Relaxed structures: SnO2

Biaxial strain was applied to SnO2 in the (001) plane. Positive strain is tensile. The atoms and the rest of the lattice relaxed, so that the only stress is the imposed one.

SnO2 (P42/mnm), +0.75% biaxial strain in the (001) plane, relaxed in PBEsol (Quantum ESPRESSO):
{"group": "P4_2/mnm", "cell": {"a": 4.806, "c": 3.197}, "sites": [["O", "4f", 0.1937, 0.8063, 0.5], ["Sn", "2a", 0, 0, 0]]}

SnO2 (P42/mnm), +0.75% biaxial strain in the (001) plane, relaxed in PBE (VASP):
{"group": "P4_2/mnm", "cell": {"a": 4.867, "c": 3.222}, "sites": [["O", "4f", 0.1934, 0.8066, 0.5], ["Sn", "2a", 0, 0, 0]]}

SnO2 (P42/mnm), +0.75% biaxial strain in the (001) plane, relaxed in LDA (CP2K):
{"group": "P4_2/mnm", "cell": {"a": 4.732, "c": 3.173}, "sites": [["O", "4f", 0.1932, 0.8068, 0.5], ["Sn", "2a", 0, 0, 0]]}

SnO2 (P42/mnm), +2.25% biaxial strain in the (001) plane, relaxed in PBEsol (Quantum ESPRESSO):
{"group": "P4_2/mnm", "cell": {"a": 4.878, "c": 3.167}, "sites": [["O", "4f", 0.1934, 0.8066, 0.5], ["Sn", "2a", 0, 0, 0]]}

SnO2 (P42/mnm), +2.25% biaxial strain in the (001) plane, relaxed in PBE (VASP):
{"group": "P4_2/mnm", "cell": {"a": 4.939, "c": 3.192}, "sites": [["O", "4f", 0.1929, 0.8071, 0.5], ["Sn", "2a", 0, 0, 0]]}

SnO2 (P42/mnm), +2.25% biaxial strain in the (001) plane, relaxed in LDA (CP2K):
{"group": "P4_2/mnm", "cell": {"a": 4.803, "c": 3.145}, "sites": [["O", "4f", 0.1927, 0.8073, 0.5], ["Sn", "2a", 0, 0, 0]]}

SnO2 (P42/mnm), +2.25% biaxial strain in the (001) plane, other dimensions held, relaxed in PBEsol (Quantum ESPRESSO):
{"group": "P4_2/mnm", "cell": {"a": 4.878, "c": 3.213}, "sites": [["O", "4f", 0.1927, 0.8073, 0.5], ["Sn", "2a", 0, 0, 0]]}

SnO2 (P42/mnm), +2.25% biaxial strain in the (001) plane, other dimensions held, relaxed in PBE (VASP):
{"group": "P4_2/mnm", "cell": {"a": 4.939, "c": 3.238}, "sites": [["O", "4f", 0.1923, 0.8077, 0.5], ["Sn", "2a", 0, 0, 0]]}

SnO2 (P42/mnm), +2.25% biaxial strain in the (001) plane, other dimensions held, relaxed in LDA (CP2K):
{"group": "P4_2/mnm", "cell": {"a": 4.803, "c": 3.188}, "sites": [["O", "4f", 0.1923, 0.8077, 0.5], ["Sn", "2a", 0, 0, 0]]}
